Crystal record: Na2Cu2ZrO4 (C2/m)

Na2Cu2ZrO4 was modelled from Na2Cu2ZrS4 (C2/m) by replacing S by O.

Method
We optimised the atoms and lattice with plane-wave r2SCAN in our DFT code, keeping the symmetry. For comparison we relaxed it with the hybrid HSE06 (our DFT code), PBEsol (our DFT code) and the machine-learned potential SevenNet-0.

Computing times, on virtual CPUs of a shared AMD EPYC server
Method | k-points | One run
r2SCAN (our DFT code) | 9×5×9 | 87 s on 1 CPU
PBEsol (our DFT code) | 9×5×9 | 68 s on 1 CPU
r2SCAN (our DFT code, second run) | 9×5×9 | 47 s on 1 CPU
HLE17 (VASP) | 9×5×9 | not given
HSE06 (our DFT code) | 9×5×9 | 47 s on 6 CPUs
SevenNet-0 | n/a | under 1 s on 1 CPU
One run is the wall time to compute the 9-atom cell from scratch, at fixed geometry with those k-points, plus any analysis of its bands, orbitals and charges, which differs between methods.

An atom moved by 1.0 Å as the cell relaxed, so its bonds may not be those that it was built with. The cell's proportions changed by 86% as it relaxed.

Structure
The crystal is monoclinic (C2/m). Its primitive cell in fractional coordinates:
a, b, c = 3.303, 8.35, 6.261 Å; α, β, γ = 133.63°, 105.3°, 90°
Na 0.159 0.5304 0.318
Na 0.841 0.4696 0.682
O 0.2385 0.2174 0.4771
O 0.7615 0.7826 0.5229
O 0.5336 0.2026 0.0672
O 0.4664 0.7974 0.9328
Cu 0.3678 0.1797 0.7356
Cu 0.6322 0.8203 0.2644
Zr 0 0 0

Zr has 6 O at 2.03 to 2.18 Å.

Properties
Property | r2SCAN | HSE06 | PBEsol | SevenNet-0
Band gap (eV) | 2.22 | 3.28 | 1.94 | n/a
Formation energy (eV/atom) | −1.925 | −1.830 | −1.767 | −1.766
Volume per atom (Å³) | 12.93 | 13.06 | 12.84 | 13.48
Bulk modulus (GPa) | n/a | n/a | n/a | 77
Harmonic-mean electron mass (m_e) | 0.676 | 0.664 | 0.606 | n/a
Highest TO phonon at Γ (cm⁻¹) | 740 | 751 | 728 | 725

In r2SCAN the gap is indirect; the valence edge is mainly Cu d.

Stability
At 0 K, r2SCAN finds no imaginary vibration at the zone centre.